Relaxed structures: In3Al2P3As2

Biaxial strain was applied to In3Al2P3As2 in the (001) plane. Positive strain is tensile. Indices refer to the conventional cell of the ordered crystal (Cm). The atoms and the rest of the lattice relaxed, so that the only stress is the imposed one.

In3Al2P3As2 (Cm), -1.5% biaxial strain in the (001) plane, relaxed in PBEsol (VASP):
{"group": "Cm", "cell": {"a": 13.384, "b": 4.026, "c": 10.066, "beta": 118.53}, "sites": [["Al", "2a", 0.0974, 0.5, 0.3837], ["Al", "2a", 0.4976, 0.5, 0.0062], ["As", "2a", 0.0959, 0.5, 0.6257], ["As", "2a", 0.1921, 0, 0.0471], ["In", "2a", 0.2031, 0, 0.796], ["In", "2a", 0.3062, 0.5, 0.2106], ["In", "2a", 0.3956, 0, 0.6081], ["P", "2a", 0.0083, 0, 0.249], ["P", "2a", 0.2914, 0.5, 0.4525], ["P", "2a", 0.4124, 0, 0.8711]]}

In3Al2P3As2 (Cm), -0.75% biaxial strain in the (001) plane, relaxed in PBEsol (VASP):
{"group": "Cm", "cell": {"a": 13.487, "b": 4.057, "c": 10.052, "beta": 119.09}, "sites": [["Al", "2a", 0.0975, 0.5, 0.3837], ["Al", "2a", 0.4979, 0.5, 0.0062], ["As", "2a", 0.0956, 0.5, 0.626], ["As", "2a", 0.192, 0, 0.0472], ["In", "2a", 0.2034, 0, 0.7957], ["In", "2a", 0.3064, 0.5, 0.2102], ["In", "2a", 0.3957, 0, 0.6077], ["P", "2a", 0.0082, 0, 0.2493], ["P", "2a", 0.2912, 0.5, 0.4524], ["P", "2a", 0.4123, 0, 0.8715]]}

In3Al2P3As2 (Cm), +0.75% biaxial strain in the (001) plane, relaxed in PBEsol (VASP):
{"group": "Cm", "cell": {"a": 13.69, "b": 4.118, "c": 10.03, "beta": 120.23}, "sites": [["Al", "2a", 0.0978, 0.5, 0.3838], ["Al", "2a", 0.4984, 0.5, 0.0062], ["As", "2a", 0.095, 0.5, 0.6265], ["As", "2a", 0.1916, 0, 0.0473], ["In", "2a", 0.2039, 0, 0.7953], ["In", "2a", 0.3065, 0.5, 0.2093], ["In", "2a", 0.3957, 0, 0.6068], ["P", "2a", 0.0079, 0, 0.2501], ["P", "2a", 0.2909, 0.5, 0.4524], ["P", "2a", 0.4123, 0, 0.8723]]}

In3Al2P3As2 (Cm), +1.5% biaxial strain in the (001) plane, relaxed in PBEsol (VASP):
{"group": "Cm", "cell": {"a": 13.792, "b": 4.149, "c": 10.022, "beta": 120.81}, "sites": [["Al", "2a", 0.098, 0.5, 0.3838], ["Al", "2a", 0.4986, 0.5, 0.0063], ["As", "2a", 0.0947, 0.5, 0.6268], ["As", "2a", 0.1915, 0, 0.0474], ["In", "2a", 0.2041, 0, 0.7951], ["In", "2a", 0.3065, 0.5, 0.2089], ["In", "2a", 0.3957, 0, 0.6064], ["P", "2a", 0.0077, 0, 0.2505], ["P", "2a", 0.2907, 0.5, 0.4523], ["P", "2a", 0.4123, 0, 0.8727]]}

In3Al2P3As2 (Cm), +1.5% biaxial strain in the (001) plane, other dimensions held, relaxed in PBEsol (VASP):
{"group": "Cm", "cell": {"a": 13.792, "b": 4.149, "c": 10.077, "beta": 120.02}, "sites": [["Al", "2a", 0.0981, 0.5, 0.3842], ["Al", "2a", 0.4985, 0.5, 0.0062], ["As", "2a", 0.0952, 0.5, 0.6272], ["As", "2a", 0.1917, 0, 0.0477], ["In", "2a", 0.2039, 0, 0.7952], ["In", "2a", 0.3062, 0.5, 0.2087], ["In", "2a", 0.3956, 0, 0.6062], ["P", "2a", 0.0078, 0, 0.2503], ["P", "2a", 0.2908, 0.5, 0.4523], ["P", "2a", 0.4121, 0, 0.872]]}
